Relaxed structures: SnO2

Films of SnO2 with (001) faces were cut to different thicknesses. Each has the bulk's composition, and bare surfaces. The in-plane lattice was held at the bulk's, and all atoms relaxed.

SnO2 (Pa-3), relaxed in PBEsol (GPAW):
{"group": "Pa-3", "cell": {"a": 5.103}, "sites": [["O", "8c", 0.1607, 0.6607, 0.8393], ["Sn", "4a", 0, 0, 0]]}

The (001) surface of SnO2 (Pa-3), 5.1 Å film, relaxed in PBEsol (GPAW):
12
Lattice="5.1035 0 0 0 5.1035 0 0 0 17.2039" pbc="T T F"
O 4.3 1.64 6.51
O 3.355 4.192 6.51
Sn 2.789 2.549 7.433
Sn 4.866 5.101 7.433
O 1.629 0.914 7.995
O 0.922 3.466 7.995
O 4.181 0.914 9.209
O 3.474 3.466 9.209
Sn 0.237 2.549 9.771
Sn 2.314 5.101 9.771
O 1.749 1.64 10.694
O 0.803 4.192 10.694

The (001) surface of SnO2 (Pa-3), 7.7 Å film, relaxed in PBEsol (GPAW):
18
Lattice="5.1035 0 0 0 5.1035 0 0 0 19.7627" pbc="T T F"
O 4.3 1.497 6.47
O 3.356 4.049 6.47
Sn 2.744 2.414 7.384
Sn 4.911 4.966 7.384
O 1.707 0.754 8.054
O 0.845 3.306 8.054
O 4.258 0.817 9.133
O 3.397 3.369 9.133
Sn 2.552 0 9.881
Sn 0 2.552 9.881
O 1.706 1.735 10.63
O 0.845 4.287 10.63
O 4.258 1.797 11.708
O 3.397 4.349 11.708
Sn 0.192 0.137 12.379
Sn 2.36 2.689 12.379
O 1.748 1.055 13.293
O 0.804 3.606 13.293

The (001) surface of SnO2 (Pa-3), 10.2 Å film, relaxed in PBEsol (GPAW):
24
Lattice="5.1035 0 0 0 5.1035 0 0 0 22.3215" pbc="T T F"
O 4.305 1.55 6.462
O 3.35 4.101 6.462
Sn 2.775 2.466 7.405
Sn 4.881 5.018 7.405
O 1.666 0.843 8.08
O 0.886 3.395 8.08
O 4.203 0.921 9.109
O 3.452 3.472 9.109
Sn 2.489 0.044 9.867
Sn 0.063 2.595 9.867
O 1.795 1.832 10.662
O 0.757 4.384 10.662
O 4.347 1.832 11.659
O 3.309 4.384 11.659
Sn 5.041 0.044 12.455
Sn 2.614 2.595 12.455
O 1.651 0.921 13.213
O 0.9 3.472 13.213
O 4.218 0.843 14.242
O 3.437 3.395 14.242
Sn 0.223 2.466 14.917
Sn 2.329 5.018 14.917
O 1.753 1.55 15.859
O 0.798 4.101 15.859
